Relaxed structures: MgAl

Films of MgAl with (10-10) faces were cut to different thicknesses. Each has the bulk's composition, and bare surfaces. Indices refer to the conventional cell of the ordered crystal (R-3m). On the cubic axes of the simpler crystal in which Al and Mg aren't told apart, (10-10) is of the type {211}. The in-plane lattice was held at the bulk's, and all atoms relaxed.

The (10-10) surface of MgAl (R-3m), 3.5 Å film, relaxed in PBEsol (VASP):
8
Lattice="14.6201 0 0 0 3.0097 0 0 0 15.6286" pbc="T T F"
Mg 4.638 1.505 6.479
Al 11.903 1.505 6.748
Mg 9.607 0 7.454
Al 2.546 0 7.767
Al 7.2 1.505 7.862
Mg 0.14 1.505 8.175
Al 12.463 0 8.88
Mg 5.109 0 9.15

The (10-10) surface of MgAl (R-3m), 4.4 Å film, relaxed in PBEsol (VASP):
10
Lattice="14.6201 0 0 0 3.0097 0 0 0 16.5049" pbc="T T F"
Mg 9.384 0 6.883
Mg 4.698 1.505 6.894
Al 11.827 1.505 6.889
Al 2.323 0 7.367
Mg 0 1.505 8.252
Al 7.31 1.505 8.252
Al 12.297 0 9.138
Mg 5.236 0 9.622
Al 2.793 1.505 9.616
Mg 9.922 1.505 9.611

The (10-10) surface of MgAl (R-3m), 5.3 Å film, relaxed in PBEsol (VASP):
12
Lattice="14.6201 0 0 0 3.0097 0 0 0 17.3811" pbc="T T F"
Al 11.643 1.505 6.712
Mg 14.384 1.505 7.248
Mg 9.306 0 7.295
Mg 4.556 1.505 7.326
Al 2.18 0 7.554
Al 7.161 1.505 8.46
Al 12.333 0 8.921
Al 2.693 1.505 9.827
Mg 0.317 0 10.055
Mg 5.109 0 10.133
Mg 10.188 1.505 10.086
Al 7.85 0 10.669

The (10-10) surface of MgAl (R-3m), 6.1 Å film, relaxed in PBEsol (VASP):
14
Lattice="14.6201 0 0 0 3.0097 0 0 0 18.2573" pbc="T T F"
Mg 4.226 1.505 6.523
Al 11.711 1.505 6.84
Mg 9.378 0 7.659
Mg 14.42 1.505 7.731
Al 6.93 1.505 7.853
Al 2.205 0 8.061
Mg 4.873 0 9.129
Al 12.183 0 9.129
Al 7.542 0 10.196
Al 2.817 1.505 10.405
Mg 9.946 1.505 10.527
Mg 0.369 0 10.598
Al 12.656 1.505 11.417
Mg 5.521 1.505 11.734
